Relaxed structures: Si3C

Hydrostatic pressure was applied to Si3C. The atoms and the lattice relaxed at each pressure.

Si3C (R3m), at 5 GPa, relaxed in PBEsol (GPAW):
{"group": "R3m", "cell": {"a": 3.241, "c": 17.996}, "sites": [["C", "3a", 0, 0, 0.2497], ["Si", "3a", 0, 0, 0.1446], ["Si", "3a", 0, 0, 0.6134], ["Si", "3a", 0, 0, 0.7423]]}

Si3C (R3m), at 10 GPa, relaxed in PBEsol (GPAW):
{"group": "R3m", "cell": {"a": 3.183, "c": 17.981}, "sites": [["C", "3a", 0, 0, 0.2498], ["Si", "3a", 0, 0, 0.1455], ["Si", "3a", 0, 0, 0.6134], ["Si", "3a", 0, 0, 0.7412]]}

Si3C (R3m), at 15 GPa, relaxed in PBEsol (GPAW) (doubtful):
{"group": "R3m", "cell": {"a": 3.134, "c": 17.96}, "sites": [["C", "3a", 0, 0, 0.7501], ["Si", "3a", 0, 0, 0.2597], ["Si", "3a", 0, 0, 0.3864], ["Si", "3a", 0, 0, 0.8537]]}

Si3C (R3m), at 20 GPa, relaxed in PBEsol (GPAW):
{"group": "R3m", "cell": {"a": 2.955, "c": 18.957}, "sites": [["C", "3a", 0, 0, 0.2487], ["Si", "3a", 0, 0, 0.1513], ["Si", "3a", 0, 0, 0.6149], ["Si", "3a", 0, 0, 0.735]]}
